Relaxed structures: Pt3NiCu8

A uniaxial stress strained Pt3NiCu8 along [100]. Positive strain is tensile. The atoms and the rest of the lattice relaxed, so that the only stress is the imposed one.

Pt3NiCu8 (Pmmm), relaxed in PBEsol (GPAW):
{"group": "Pmmm", "cell": {"a": 3.665, "b": 3.679, "c": 10.981}, "sites": [["Cu", "1f", 0.5, 0.5, 0], ["Cu", "1g", 0, 0.5, 0.5], ["Cu", "2r", 0, 0.5, 0.1676], ["Cu", "2s", 0.5, 0, 0.1672], ["Cu", "2t", 0.5, 0.5, 0.3358], ["Ni", "1d", 0.5, 0, 0.5], ["Pt", "1a", 0, 0, 0], ["Pt", "2q", 0, 0, 0.335]]}

Pt3NiCu8 (Pmmm), -0.75% uniaxial strain along [100], relaxed in PBEsol (GPAW):
{"group": "Pmmm", "cell": {"a": 3.637, "b": 3.692, "c": 11.015}, "sites": [["Cu", "1f", 0.5, 0.5, 0], ["Cu", "1g", 0, 0.5, 0.5], ["Cu", "2r", 0, 0.5, 0.1676], ["Cu", "2s", 0.5, 0, 0.1672], ["Cu", "2t", 0.5, 0.5, 0.3358], ["Ni", "1d", 0.5, 0, 0.5], ["Pt", "1a", 0, 0, 0], ["Pt", "2q", 0, 0, 0.335]]}

Pt3NiCu8 (Pmmm), +0.75% uniaxial strain along [100], relaxed in PBEsol (GPAW):
{"group": "Pmmm", "cell": {"a": 3.668, "b": 3.692, "c": 10.948}, "sites": [["Cu", "1d", 0.5, 0, 0.5], ["Cu", "1f", 0.5, 0.5, 0], ["Cu", "2r", 0, 0.5, 0.1672], ["Cu", "2s", 0.5, 0, 0.1676], ["Cu", "2t", 0.5, 0.5, 0.3358], ["Ni", "1g", 0, 0.5, 0.5], ["Pt", "1a", 0, 0, 0], ["Pt", "2q", 0, 0, 0.3349]]}

Pt3NiCu8 (Pmmm), +1.5% uniaxial strain along [100], relaxed in PBEsol (GPAW):
{"group": "Pmmm", "cell": {"a": 3.657, "b": 3.72, "c": 10.916}, "sites": [["Cu", "1d", 0.5, 0, 0.5], ["Cu", "1f", 0.5, 0.5, 0], ["Cu", "2r", 0, 0.5, 0.1672], ["Cu", "2s", 0.5, 0, 0.1676], ["Cu", "2t", 0.5, 0.5, 0.3358], ["Ni", "1g", 0, 0.5, 0.5], ["Pt", "1a", 0, 0, 0], ["Pt", "2q", 0, 0, 0.3349]]}

Pt3NiCu8 (Pmmm), +1.5% uniaxial strain along [100], other dimensions held, relaxed in PBEsol (GPAW):
{"group": "Pmmm", "cell": {"a": 3.679, "b": 3.72, "c": 10.981}, "sites": [["Cu", "1d", 0.5, 0, 0.5], ["Cu", "1f", 0.5, 0.5, 0], ["Cu", "2r", 0, 0.5, 0.1672], ["Cu", "2s", 0.5, 0, 0.1677], ["Cu", "2t", 0.5, 0.5, 0.336], ["Ni", "1g", 0, 0.5, 0.5], ["Pt", "1a", 0, 0, 0], ["Pt", "2q", 0, 0, 0.335]]}
